Computed properties of K2TlAs (Amm2)

This crystal was built from Cs2TlAs (Amm2) by replacing Cs by K.

Method
r2SCAN: meta-GGA DFT (VASP), gave the structure
HSE06: hybrid DFT (VASP), relaxed for itself
PBEsol: plane-wave DFT (VASP), relaxed for itself
SevenNet-0: machine-learned potential, relaxed for itself

Computing times, on virtual CPUs of a shared Intel Xeon server
Method | k-points | One run
r2SCAN (VASP) | 7×6×6 | not given
r2SCAN (GPAW) | 7×6×6 | 4.2 min on 2 CPUs
PBEsol (VASP) | 7×6×6 | not given
rSCAN (GPAW) | 7×6×6 | 5.2 min on 2 CPUs
v2-sregTM (VASP) | 7×6×6 | not given
HSE06 (VASP) | 4×3×3 | not given
CAM-B3LYP (VASP) | 4×3×3 | not given
SevenNet-0 | n/a | under 1 s on 1 CPU
One run is the wall time to compute the 4-atom cell from scratch, at fixed geometry with those k-points, plus any analysis of its bands, orbitals and charges, which differs between methods. Semilocal runs correct the energies, forces and stresses of HSE06 (VASP) and CAM-B3LYP (VASP) for a coarse k-mesh, and a single run's time leaves them out.

Spin-orbit coupling is left out of the properties listed below, though the crystal holds Tl. The HSE06 k-mesh is coarse, which can put its gap about 0.05 eV off.

Structure
The crystal is orthorhombic (Amm2). Its primitive cell in fractional coordinates:
a, b, c = 4.359, 6.878, 6.878 Å; α, β, γ = 44.4°, 90°, 90°
As 0.5 0.4304 0.4304
K 0 0.9992 0.9992
K 0.5 0.7031 0.7031
Tl 0 0.295 0.295

Stability
At 0 K, PBEsol finds no imaginary vibration at the zone centre.

Properties
Band gap (eV): r2SCAN gives 0.14, HSE06 gives 0.38, PBEsol gives 0.00
Formation energy (eV/atom): r2SCAN gives −0.418, HSE06 gives −0.334, PBEsol gives −0.275, SevenNet-0 gives −0.371
Volume per atom (Å³): r2SCAN gives 36.08, HSE06 gives 36.75, PBEsol gives 35.34, SevenNet-0 gives 37.58
Bulk modulus (GPa): r2SCAN gives 18, PBEsol gives 17, SevenNet-0 gives 15
Harmonic-mean electron mass (m_e): HSE06 gives 0.626
Harmonic-mean hole mass (m_e): HSE06 gives 0.55
Shear modulus (GPa): r2SCAN gives 8, PBEsol gives 8, SevenNet-0 gives 7
Debye temperature from elasticity (K): r2SCAN gives 144, PBEsol gives 140, SevenNet-0 gives 136
Highest TO phonon at Γ (cm⁻¹): PBEsol gives 159, SevenNet-0 gives 129

CAM-B3LYP typically makes a semiconductor's gap 2.5 eV too wide. The hybrid CAM-B3LYP in the program VASP disagrees on the band gap, giving 2.68 eV.